Relaxed structures: NaIO2F2

In NaIO2F2, one Na atom in 4 was replaced by Cd, Hg or Pb. All runs used one cell of 24 atoms, in which the atoms and the lattice relaxed.

NaIO2F2 (Cmcm), relaxed in r2SCAN (VASP):
{"group": "Cmcm", "cell": {"a": 6.941, "b": 7.249, "c": 7.302}, "sites": [["F", "8g", 0.2068, 0.0351, 0.25], ["I", "4c", 0, 0.4658, 0.75], ["Na", "4a", 0, 0, 0], ["O", "8f", 0, 0.3115, 0.5601]]}

Cd substituting for Na in NaIO2F2 (Cmcm), 1 in 4, spin-polarized, relaxed in r2SCAN (VASP):
{"group": "C2/m", "cell": {"a": 15.961, "b": 7.209, "c": 7.158, "beta": 115.56}, "sites": [["Cd", "2a", 0, 0, 0], ["F", "8j", 0.1218, 0.1859, 0.1745], ["F", "8j", 0.126, 0.2833, 0.6601], ["I", "4i", 0.122, 0.5, 0.1414], ["I", "4i", 0.1282, 0, 0.6608], ["Na", "2d", 0, 0.5, 0.5], ["Na", "4i", 0.2498, 0, 0.2619], ["O", "4i", 0.0246, 0.5, 0.2068], ["O", "4i", 0.0281, 0, 0.7153], ["O", "4i", 0.2181, 0.5, 0.3952], ["O", "4i", 0.219, 0, 0.916]]}

Cd substituting for Na in NaIO2F2 (Cmcm), 1 in 4, spin-polarized, relaxed in PBEsol (VASP) (doubtful):
{"group": "C2/m", "cell": {"a": 15.743, "b": 7.29, "c": 7.238, "beta": 115.93}, "sites": [["Cd", "2a", 0, 0, 0], ["F", "8j", 0.1214, 0.1886, 0.165], ["F", "8j", 0.126, 0.2815, 0.6569], ["I", "4i", 0.122, 0.5, 0.138], ["I", "4i", 0.1282, 0, 0.6597], ["Na", "2d", 0, 0.5, 0.5], ["Na", "4i", 0.2498, 0.5, 0.7377], ["O", "4i", 0.0219, 0.5, 0.2023], ["O", "4i", 0.0253, 0, 0.7131], ["O", "4i", 0.22, 0.5, 0.395], ["O", "4i", 0.2212, 0, 0.9164]]}

Hg substituting for Na in NaIO2F2 (Cmcm), 1 in 4, spin-polarized, relaxed in r2SCAN (VASP):
{"group": "C2/m", "cell": {"a": 16.654, "b": 7.09, "c": 7.359, "beta": 115.88}, "sites": [["F", "8j", 0.1239, 0.2877, 0.6542], ["F", "8j", 0.1429, 0.2154, 0.1822], ["Hg", "2a", 0, 0, 0], ["I", "4i", 0.1254, 0, 0.6528], ["I", "4i", 0.1332, 0.5, 0.1753], ["Na", "2d", 0, 0.5, 0.5], ["Na", "4i", 0.2434, 0.5, 0.7493], ["O", "4i", 0.0309, 0, 0.7095], ["O", "4i", 0.0394, 0.5, 0.2308], ["O", "4i", 0.2162, 0, 0.8987], ["O", "4i", 0.2257, 0.5, 0.4188]]}

Hg substituting for Na in NaIO2F2 (Cmcm), 1 in 4, spin-polarized, relaxed in PBEsol (VASP):
{"group": "C2/m", "cell": {"a": 16.306, "b": 7.268, "c": 7.415, "beta": 116.49}, "sites": [["F", "8j", 0.1241, 0.2824, 0.6504], ["F", "8j", 0.1408, 0.2206, 0.1737], ["Hg", "2a", 0, 0, 0], ["I", "4i", 0.1254, 0, 0.652], ["I", "4i", 0.1316, 0.5, 0.1691], ["Na", "2d", 0, 0.5, 0.5], ["Na", "4i", 0.2454, 0.5, 0.7494], ["O", "4i", 0.0275, 0, 0.7089], ["O", "4i", 0.0351, 0.5, 0.2245], ["O", "4i", 0.2192, 0, 0.9014], ["O", "4i", 0.2274, 0.5, 0.4163]]}

Pb substituting for Na in NaIO2F2 (Cmcm), 1 in 4, spin-polarized, relaxed in r2SCAN (VASP):
{"group": "C2/m", "cell": {"a": 16.336, "b": 7.301, "c": 7.377, "beta": 116.49}, "sites": [["F", "8j", 0.1257, 0.28, 0.6497], ["F", "8j", 0.1332, 0.1914, 0.1852], ["I", "4i", 0.1257, 0.5, 0.1596], ["I", "4i", 0.1292, 0, 0.6507], ["Na", "2d", 0, 0.5, 0.5], ["Na", "4i", 0.2455, 0.5, 0.7456], ["O", "4i", 0.0276, 0.5, 0.2119], ["O", "4i", 0.0329, 0, 0.7068], ["O", "4i", 0.2201, 0.5, 0.4091], ["O", "4i", 0.2202, 0, 0.9007], ["Pb", "2a", 0, 0, 0]]}

Pb substituting for Na in NaIO2F2 (Cmcm), 1 in 4, spin-polarized, relaxed in PBEsol (VASP):
{"group": "C2/m", "cell": {"a": 16.061, "b": 7.427, "c": 7.456, "beta": 117.11}, "sites": [["F", "8j", 0.1252, 0.2768, 0.6458], ["F", "8j", 0.1319, 0.1964, 0.1736], ["I", "4i", 0.1252, 0.5, 0.1538], ["I", "4i", 0.1287, 0, 0.649], ["Na", "2d", 0, 0.5, 0.5], ["Na", "4i", 0.2456, 0.5, 0.7438], ["O", "4i", 0.0245, 0.5, 0.2057], ["O", "4i", 0.0294, 0, 0.7042], ["O", "4i", 0.2222, 0.5, 0.4071], ["O", "4i", 0.2223, 0, 0.902], ["Pb", "2a", 0, 0, 0]]}
